Relaxed structures: IrCo8

Films of IrCo8 with (001) faces were cut to different thicknesses. Each has the bulk's composition, and bare surfaces. The in-plane lattice was held at the bulk's, and all atoms relaxed.

The (001) surface of IrCo8 (I4/mmm), 3.5 Å film, spin-polarized, relaxed in PBEsol:
18
Lattice="7.467 0 0 0 7.467 0 0 0 14.7576" pbc="T T F"
Co 3.733 1.219 6.601
Co 1.278 1.278 6.581
Co 6.189 1.278 6.581
Co 1.219 3.733 6.601
Ir 3.733 3.733 6.555
Co 6.248 3.733 6.601
Co 1.278 6.189 6.581
Co 3.733 6.248 6.601
Co 6.189 6.189 6.581
Ir 0 0 8.202
Co 2.514 0 8.157
Co 4.953 0 8.157
Co 0 2.514 8.157
Co 2.456 2.456 8.177
Co 5.011 2.456 8.177
Co 0 4.953 8.157
Co 2.456 5.011 8.177
Co 5.011 5.011 8.177

The (001) surface of IrCo8 (I4/mmm), 3.5 Å film, spin-polarized, relaxed in r2SCAN:
18
Lattice="7.5734 0 0 0 7.5734 0 0 0 14.7576" pbc="T T F"
Co 1.292 1.292 6.528
Co 6.282 1.292 6.528
Co 1.292 6.282 6.528
Co 6.282 6.282 6.528
Co 3.787 1.247 6.568
Co 1.247 3.787 6.568
Ir 3.787 3.787 6.57
Co 6.326 3.787 6.568
Co 3.787 6.326 6.568
Ir 0 0 8.187
Co 2.54 0 8.19
Co 5.034 0 8.19
Co 0 2.54 8.19
Co 2.495 2.495 8.23
Co 5.079 2.495 8.23
Co 0 5.034 8.19
Co 2.495 5.079 8.23
Co 5.079 5.079 8.23

The (001) surface of IrCo8 (I4/mmm), 5.3 Å film, spin-polarized, relaxed in PBEsol:
27
Lattice="7.467 0 0 0 7.467 0 0 0 16.5153" pbc="T T F"
Ir 3.733 3.733 6.415
Co 1.3 1.3 6.546
Co 6.167 1.3 6.546
Co 1.3 6.167 6.546
Co 6.167 6.167 6.546
Co 3.733 1.206 6.568
Co 1.206 3.733 6.568
Co 6.261 3.733 6.568
Co 3.733 6.261 6.568
Ir 0 0 8.258
Co 2.514 0 8.258
Co 4.953 0 8.258
Co 0 2.514 8.258
Co 2.492 2.492 8.258
Co 4.975 2.492 8.258
Co 0 4.953 8.258
Co 2.492 4.975 8.258
Co 4.975 4.975 8.258
Co 3.733 1.206 9.947
Co 1.206 3.733 9.947
Co 6.261 3.733 9.947
Co 3.733 6.261 9.947
Co 1.3 1.3 9.97
Co 6.167 1.3 9.97
Co 1.3 6.167 9.97
Co 6.167 6.167 9.97
Ir 3.733 3.733 10.101

The (001) surface of IrCo8 (I4/mmm), 5.3 Å film, spin-polarized, relaxed in r2SCAN:
27
Lattice="7.5734 0 0 0 7.5734 0 0 0 16.5153" pbc="T T F"
Ir 3.787 3.787 6.436
Co 3.787 1.244 6.548
Co 1.292 1.292 6.523
Co 6.282 1.292 6.523
Co 1.244 3.787 6.548
Co 6.33 3.787 6.548
Co 1.292 6.282 6.523
Co 3.787 6.33 6.548
Co 6.282 6.282 6.523
Ir 0 0 8.258
Co 2.548 0 8.258
Co 5.026 0 8.258
Co 0 2.548 8.258
Co 2.531 2.531 8.258
Co 5.043 2.531 8.258
Co 0 5.026 8.258
Co 2.531 5.043 8.258
Co 5.043 5.043 8.258
Co 3.787 1.244 9.967
Co 1.292 1.292 9.993
Co 6.282 1.292 9.993
Co 1.244 3.787 9.967
Co 6.33 3.787 9.967
Co 1.292 6.282 9.993
Co 3.787 6.33 9.967
Co 6.282 6.282 9.993
Ir 3.787 3.787 10.079

The (001) surface of IrCo8 (I4/mmm), 7.0 Å film, spin-polarized, relaxed in PBEsol:
36
Lattice="7.467 0 0 0 7.467 0 0 0 18.2729" pbc="T T F"
Co 1.347 1.347 6.539
Co 6.12 1.347 6.539
Ir 3.733 3.733 6.468
Co 1.347 6.12 6.539
Co 6.12 6.12 6.539
Co 3.733 1.204 6.603
Co 1.204 3.733 6.603
Co 6.263 3.733 6.603
Co 3.733 6.263 6.603
Ir 0 0 8.081
Co 2.512 0 8.254
Co 4.955 0 8.254
Co 0 2.512 8.254
Co 2.484 2.484 8.26
Co 4.983 2.484 8.26
Co 0 4.955 8.254
Co 2.484 4.983 8.26
Co 4.983 4.983 8.26
Co 1.249 1.249 10.013
Co 3.733 1.221 10.019
Co 6.218 1.249 10.013
Co 1.221 3.733 10.019
Co 6.246 3.733 10.019
Co 1.249 6.218 10.013
Co 3.733 6.246 10.019
Co 6.218 6.218 10.013
Ir 3.733 3.733 10.192
Co 2.53 0 11.67
Co 4.937 0 11.67
Co 2.386 2.386 11.734
Co 5.081 2.386 11.734
Co 0 2.53 11.67
Co 0 4.937 11.67
Co 2.386 5.081 11.734
Co 5.081 5.081 11.734
Ir 0 0 11.805

The (001) surface of IrCo8 (I4/mmm), 7.0 Å film, spin-polarized, relaxed in r2SCAN:
36
Lattice="7.5734 0 0 0 7.5734 0 0 0 18.2729" pbc="T T F"
Co 3.787 1.237 6.549
Co 1.298 1.298 6.504
Co 6.275 1.298 6.504
Co 1.237 3.787 6.549
Ir 3.787 3.787 6.463
Co 6.337 3.787 6.549
Co 1.298 6.275 6.504
Co 3.787 6.337 6.549
Co 6.275 6.275 6.504
Ir 0 0 8.187
Co 2.549 0 8.249
Co 5.025 0 8.249
Co 0 2.549 8.249
Co 2.514 2.514 8.225
Co 5.059 2.514 8.225
Co 0 5.025 8.249
Co 2.514 5.059 8.225
Co 5.059 5.059 8.225
Co 3.787 1.238 10.024
Co 1.273 1.273 10.048
Co 6.301 1.273 10.048
Co 1.238 3.787 10.024
Co 6.336 3.787 10.024
Co 1.273 6.301 10.048
Co 3.787 6.336 10.024
Co 6.301 6.301 10.048
Ir 3.787 3.787 10.086
Co 2.55 0 11.724
Co 5.023 0 11.724
Co 0 2.55 11.724
Co 0 5.023 11.724
Ir 0 0 11.81
Co 2.488 2.488 11.769
Co 5.085 2.488 11.769
Co 2.488 5.085 11.769
Co 5.085 5.085 11.769
